Relaxed structures: YScTe

In YScTe, a fraction x of the Y atoms was replaced by In. Every composition used one cell of 12 atoms with 4 of these sites, and the atoms and the lattice relaxed.

YScTe (P4/nmm), relaxed in r2SCAN (our DFT code):
{"group": "P4/nmm", "origin": 2, "cell": {"a": 4.239, "c": 8.376}, "sites": [["Sc", "2a", 0.25, 0.75, 0], ["Te", "2c", 0.25, 0.25, 0.2581], ["Y", "2c", 0.25, 0.25, 0.6371]]}

YScTe (P4/nmm), relaxed in TM (VASP):
{"group": "P4/nmm", "origin": 2, "cell": {"a": 4.212, "c": 8.273}, "sites": [["Sc", "2a", 0.25, 0.75, 0], ["Te", "2c", 0.25, 0.25, 0.2585], ["Y", "2c", 0.25, 0.25, 0.6388]]}

YScTe (P4/nmm), relaxed in HSE06 (our DFT code):
{"group": "P4/nmm", "origin": 2, "cell": {"a": 4.229, "c": 8.347}, "sites": [["Sc", "2a", 0.25, 0.75, 0], ["Te", "2c", 0.25, 0.25, 0.2583], ["Y", "2c", 0.25, 0.25, 0.6372]]}

Y3InSc4Te4 (I4mm), unstable to distortion according to a learned potential, relaxed in PBEsol (our DFT code):
{"group": "I4mm", "cell": {"a": 6.025, "c": 16.298}, "sites": [["In", "2a", 0, 0, 0.9284], ["Sc", "8c", 0.2471, 0.2471, 0.7505], ["Te", "2a", 0, 0, 0.1298], ["Te", "2a", 0, 0, 0.6173], ["Te", "4b", 0, 0.5, 0.3771], ["Y", "2a", 0, 0, 0.4286], ["Y", "4b", 0, 0.5, 0.0698]]}

Y3InSc4Te4 (I4mm), unstable to distortion according to a learned potential, relaxed in TM (VASP):
{"group": "I4mm", "cell": {"a": 6.042, "c": 16.391}, "sites": [["In", "2a", 0, 0, 0.9283], ["Sc", "8c", 0.2471, 0.2471, 0.7508], ["Te", "2a", 0, 0, 0.1293], ["Te", "2a", 0, 0, 0.6177], ["Te", "4b", 0, 0.5, 0.3772], ["Y", "2a", 0, 0, 0.4289], ["Y", "4b", 0, 0.5, 0.0691]]}

YInSc2Te2 (P4mm), relaxed in r2SCAN (our DFT code):
{"group": "P4mm", "cell": {"a": 4.418, "c": 8.146}, "sites": [["In", "1b", 0.5, 0.5, 0.3379], ["Sc", "2c", 0, 0.5, 0.0061], ["Te", "1a", 0, 0, 0.2465], ["Te", "1b", 0.5, 0.5, 0.7646], ["Y", "1a", 0, 0, 0.6389]]}

YInSc2Te2 (P4mm), relaxed in PBEsol (our DFT code):
{"group": "P4mm", "cell": {"a": 4.36, "c": 8.031}, "sites": [["In", "1b", 0.5, 0.5, 0.344], ["Sc", "2c", 0, 0.5, 0.0049], ["Te", "1a", 0, 0, 0.2458], ["Te", "1b", 0.5, 0.5, 0.7624], ["Y", "1a", 0, 0, 0.6379]]}

YInSc2Te2 (P4mm), relaxed in TM (VASP):
{"group": "P4mm", "cell": {"a": 4.361, "c": 8.086}, "sites": [["In", "1b", 0.5, 0.5, 0.3416], ["Sc", "2c", 0, 0.5, 0.0062], ["Te", "1a", 0, 0, 0.2482], ["Te", "1b", 0.5, 0.5, 0.7612], ["Y", "1a", 0, 0, 0.6367]]}

YInSc2Te2 (P4mm), relaxed in HSE06 (our DFT code):
{"group": "P4mm", "cell": {"a": 4.448, "c": 8.027}, "sites": [["In", "1b", 0.5, 0.5, 0.3485], ["Sc", "2c", 0, 0.5, 0.004], ["Te", "1a", 0, 0, 0.2372], ["Te", "1b", 0.5, 0.5, 0.7697], ["Y", "1a", 0, 0, 0.6366]]}

YIn3Sc4Te4 (I4mm), unstable to distortion according to a learned potential, relaxed in PBEsol (our DFT code):
{"group": "I4mm", "cell": {"a": 6.294, "c": 16.12}, "sites": [["In", "2a", 0, 0, 0.0826], ["In", "4b", 0, 0.5, 0.4187], ["Sc", "8c", 0.249, 0.249, 0.7515], ["Te", "2a", 0, 0, 0.3702], ["Te", "2a", 0, 0, 0.8678], ["Te", "4b", 0, 0.5, 0.1338], ["Y", "2a", 0, 0, 0.5685]]}

YIn3Sc4Te4 (I4mm), unstable to distortion according to a learned potential, relaxed in TM (VASP):
{"group": "I4mm", "cell": {"a": 6.288, "c": 16.213}, "sites": [["In", "2a", 0, 0, 0.0855], ["In", "4b", 0, 0.5, 0.4166], ["Sc", "8c", 0.2488, 0.2488, 0.7518], ["Te", "2a", 0, 0, 0.3713], ["Te", "2a", 0, 0, 0.8702], ["Te", "4b", 0, 0.5, 0.1323], ["Y", "2a", 0, 0, 0.5679]]}

InScTe (P4/nmm), relaxed in r2SCAN (our DFT code):
{"group": "P4/nmm", "origin": 2, "cell": {"a": 4.636, "c": 8.642}, "sites": [["In", "2c", 0.25, 0.25, 0.6659], ["Sc", "2a", 0.25, 0.75, 0], ["Te", "2c", 0.25, 0.25, 0.2025]]}

InScTe (P4/nmm), relaxed in PBEsol (our DFT code):
{"group": "P4/nmm", "origin": 2, "cell": {"a": 4.562, "c": 8.221}, "sites": [["In", "2c", 0.25, 0.25, 0.6603], ["Sc", "2a", 0.25, 0.75, 0], ["Te", "2c", 0.25, 0.25, 0.2158]]}

InScTe (P4/nmm), relaxed in TM (VASP):
{"group": "P4/nmm", "origin": 2, "cell": {"a": 4.552, "c": 8.303}, "sites": [["In", "2c", 0.25, 0.25, 0.6629], ["Sc", "2a", 0.25, 0.75, 0], ["Te", "2c", 0.25, 0.25, 0.2184]]}

InScTe (P4/nmm), relaxed in HSE06 (our DFT code):
{"group": "P4/nmm", "origin": 2, "cell": {"a": 4.64, "c": 8.624}, "sites": [["In", "2c", 0.25, 0.25, 0.6614], ["Sc", "2a", 0.25, 0.75, 0], ["Te", "2c", 0.25, 0.25, 0.1999]]}
